Computed properties of TaNb2Mn3Co3Ga3 (Imm2)

This crystal was modelled from TaMnCoGa (F-43m) by replacing 66.7% of the Ta by Nb in an ordered pattern.

Method
The DFT code relaxed the cell in PBEsol, with the DFT code's soft PAW datasets, plane waves to 420 eV, Gaussian smearing of 0.1 eV. A copy was also relaxed with the machine-learned potential MACE-MPA-0 and r2SCAN.

Computing times, on virtual CPUs of a shared AMD EPYC server
Method | k-points | One run
PBEsol | 8×8×8 | 2.3 min on 1 CPU
r2SCAN | 8×8×8 | 2.3 min on 1 CPU
HSE06 | 8×8×8 | 1.7 min on 16 CPUs
MACE-MPA-0 | n/a | under 1 s on 1 CPU
One run is the wall time to compute the 12-atom cell from scratch, at fixed geometry with those k-points, plus any analysis of its bands, orbitals and charges, which differs between methods.

The properties listed below are for a state with no moment on Co or Mn. The formation energy's elemental references include antiferromagnetic fcc Mn.

Structure
The crystal is orthorhombic (Imm2). Its primitive cell in extended XYZ format, in Å:
12
Lattice="0 -2.9361 2.9361 -5.8723 0 0 -2.9361 -5.8726 -2.9364" pbc="T T T"
Mn -7.341 -7.34 -1.467
Mn -1.466 -4.404 1.468
Mn -4.405 -4.405 -1.469
Co -7.344 -4.4 -1.464
Co -1.472 -1.472 1.464
Co -4.397 -4.404 1.468
Ga -5.87 -2.936 0
Ga -2.937 -5.874 -0.002
Ga -5.874 -5.871 -2.935
Nb 0 -2.937 2.936
Nb -5.873 -5.872 0
Ta -2.935 -2.936 0

Stability
At 0 K, PBEsol finds no imaginary vibration at the zone centre.

Properties
Band gap (eV): PBEsol gives 0.00, r2SCAN gives 0.19
Formation energy (eV/atom): PBEsol gives −0.287, MACE-MPA-0 gives −0.251, r2SCAN gives −0.166
Volume per atom (Å³): PBEsol gives 12.66, MACE-MPA-0 gives 13.43, r2SCAN gives 12.83
Bulk modulus (GPa): PBEsol gives 229, MACE-MPA-0 gives 185, r2SCAN gives 226

It has no band gap in PBEsol, and the states at the Fermi level are mainly Co d and Mn d. The hybrid HSE06 in a DFT program disagrees on the formation energy, giving 0.129 eV/atom.